Relaxed structures: Si2C3

A uniaxial stress strained Si2C3 along [100]. Positive strain is tensile. The atoms and the rest of the lattice relaxed, so that the only stress is the imposed one.

Si2C3 (C2/m), relaxed in PBEsol+D3(BJ) (SIESTA):
{"group": "C2/m", "cell": {"a": 15.548, "b": 2.997, "c": 4.395, "beta": 106.38}, "sites": [["C", "4i", 0.0493, 0.5, 0.6354], ["C", "4i", 0.1524, 0.5, 0.5788], ["C", "4i", 0.2397, 0.5, 0.8821], ["Si", "4i", 0.0541, 0, 0.8839], ["Si", "4i", 0.1661, 0, 0.3275]]}

Si2C3 (C2/m), -1% uniaxial strain along [100], relaxed in r2SCAN (VASP):
{"group": "C2/m", "cell": {"a": 15.534, "b": 3.017, "c": 4.389, "beta": 105.98}, "sites": [["C", "4i", 0.0492, 0.5, 0.639], ["C", "4i", 0.1537, 0.5, 0.5759], ["C", "4i", 0.2401, 0.5, 0.8778], ["Si", "4i", 0.0537, 0, 0.8816], ["Si", "4i", 0.1649, 0, 0.3239]]}

Si2C3 (C2/m), -1% uniaxial strain along [100], relaxed in PBEsol (VASP):
{"group": "C2/m", "cell": {"a": 15.399, "b": 3.003, "c": 4.406, "beta": 106.31}, "sites": [["C", "4i", 0.0489, 0.5, 0.6357], ["C", "4i", 0.1524, 0.5, 0.5797], ["C", "4i", 0.2394, 0.5, 0.8805], ["Si", "4i", 0.0541, 0, 0.882], ["Si", "4i", 0.1658, 0, 0.3277]]}

Si2C3 (C2/m), -1% uniaxial strain along [100], relaxed in PBEsol+D3(BJ) (SIESTA):
{"group": "C2/m", "cell": {"a": 15.393, "b": 2.998, "c": 4.404, "beta": 106.29}, "sites": [["C", "4i", 0.049, 0.5, 0.6354], ["C", "4i", 0.1521, 0.5, 0.5788], ["C", "4i", 0.2396, 0.5, 0.8822], ["Si", "4i", 0.0542, 0, 0.8833], ["Si", "4i", 0.166, 0, 0.3277]]}

Si2C3 (C2/m), +1% uniaxial strain along [100], relaxed in r2SCAN (VASP):
{"group": "C2/m", "cell": {"a": 15.832, "b": 3.015, "c": 4.37, "beta": 105.91}, "sites": [["C", "4i", 0.0494, 0.5, 0.4594], ["C", "4i", 0.1551, 0.5, 0.7339], ["C", "4i", 0.2404, 0.5, 0.6025], ["Si", "4i", 0.0536, 0, 0.2244], ["Si", "4i", 0.1652, 0, 0.0068]]}

Si2C3 (C2/m), +1% uniaxial strain along [100], relaxed in PBEsol (VASP):
{"group": "C2/m", "cell": {"a": 15.673, "b": 3.001, "c": 4.387, "beta": 106.0}, "sites": [["C", "4i", 0.0493, 0.5, 0.4626], ["C", "4i", 0.1533, 0.5, 0.7267], ["C", "4i", 0.2397, 0.5, 0.5988], ["Si", "4i", 0.0539, 0, 0.2247], ["Si", "4i", 0.1661, 0, 0.005]]}

Si2C3 (C2/m), +1% uniaxial strain along [100], relaxed in PBEsol+D3(BJ) (SIESTA):
{"group": "C2/m", "cell": {"a": 15.667, "b": 2.997, "c": 4.385, "beta": 106.0}, "sites": [["C", "4i", 0.0495, 0.5, 0.4635], ["C", "4i", 0.1527, 0.5, 0.7265], ["C", "4i", 0.2398, 0.5, 0.5976], ["Si", "4i", 0.0541, 0, 0.2236], ["Si", "4i", 0.1663, 0, 0.0054]]}

Si2C3 (C2/m), +2% uniaxial strain along [100], relaxed in r2SCAN (VASP):
{"group": "C2/m", "cell": {"a": 15.951, "b": 3.014, "c": 4.361, "beta": 105.5}, "sites": [["C", "4i", 0.0493, 0.5, 0.459], ["C", "4i", 0.1562, 0.5, 0.7355], ["C", "4i", 0.2406, 0.5, 0.6025], ["Si", "4i", 0.0536, 0, 0.2238], ["Si", "4i", 0.1653, 0, 0.0074]]}

Si2C3 (C2/m), +2% uniaxial strain along [100], relaxed in PBEsol (VASP):
{"group": "C2/m", "cell": {"a": 15.79, "b": 3.0, "c": 4.377, "beta": 105.57}, "sites": [["C", "4i", 0.0494, 0.5, 0.4627], ["C", "4i", 0.1539, 0.5, 0.7278], ["C", "4i", 0.2398, 0.5, 0.5989], ["Si", "4i", 0.0539, 0, 0.224], ["Si", "4i", 0.1662, 0, 0.0056]]}

Si2C3 (C2/m), +2% uniaxial strain along [100], relaxed in PBEsol+D3(BJ) (SIESTA):
{"group": "C2/m", "cell": {"a": 15.783, "b": 2.996, "c": 4.375, "beta": 105.57}, "sites": [["C", "4i", 0.0497, 0.5, 0.4638], ["C", "4i", 0.1531, 0.5, 0.7272], ["C", "4i", 0.2399, 0.5, 0.5978], ["Si", "4i", 0.054, 0, 0.2229], ["Si", "4i", 0.1664, 0, 0.006]]}

Si2C3 (C2/m), +2% uniaxial strain along [100], other dimensions held, relaxed in r2SCAN (VASP):
{"group": "C2/m", "cell": {"a": 15.937, "b": 3.016, "c": 4.387, "beta": 105.52}, "sites": [["C", "4i", 0.0492, 0.5, 0.4588], ["C", "4i", 0.156, 0.5, 0.7352], ["C", "4i", 0.2407, 0.5, 0.6028], ["Si", "4i", 0.0535, 0, 0.2238], ["Si", "4i", 0.1653, 0, 0.0071]]}

Si2C3 (C2/m), +2% uniaxial strain along [100], other dimensions held, relaxed in PBEsol (VASP):
{"group": "C2/m", "cell": {"a": 15.778, "b": 3.001, "c": 4.404, "beta": 105.61}, "sites": [["C", "4i", 0.0493, 0.5, 0.4625], ["C", "4i", 0.1538, 0.5, 0.7274], ["C", "4i", 0.2398, 0.5, 0.5991], ["Si", "4i", 0.0538, 0, 0.224], ["Si", "4i", 0.1661, 0, 0.0052]]}

Si2C3 (C2/m), +2% uniaxial strain along [100], other dimensions held, relaxed in PBEsol+D3(BJ) (SIESTA):
{"group": "C2/m", "cell": {"a": 15.774, "b": 2.997, "c": 4.402, "beta": 105.62}, "sites": [["C", "4i", 0.0497, 0.5, 0.4636], ["C", "4i", 0.153, 0.5, 0.7269], ["C", "4i", 0.2399, 0.5, 0.598], ["Si", "4i", 0.054, 0, 0.2229], ["Si", "4i", 0.1664, 0, 0.0056]]}
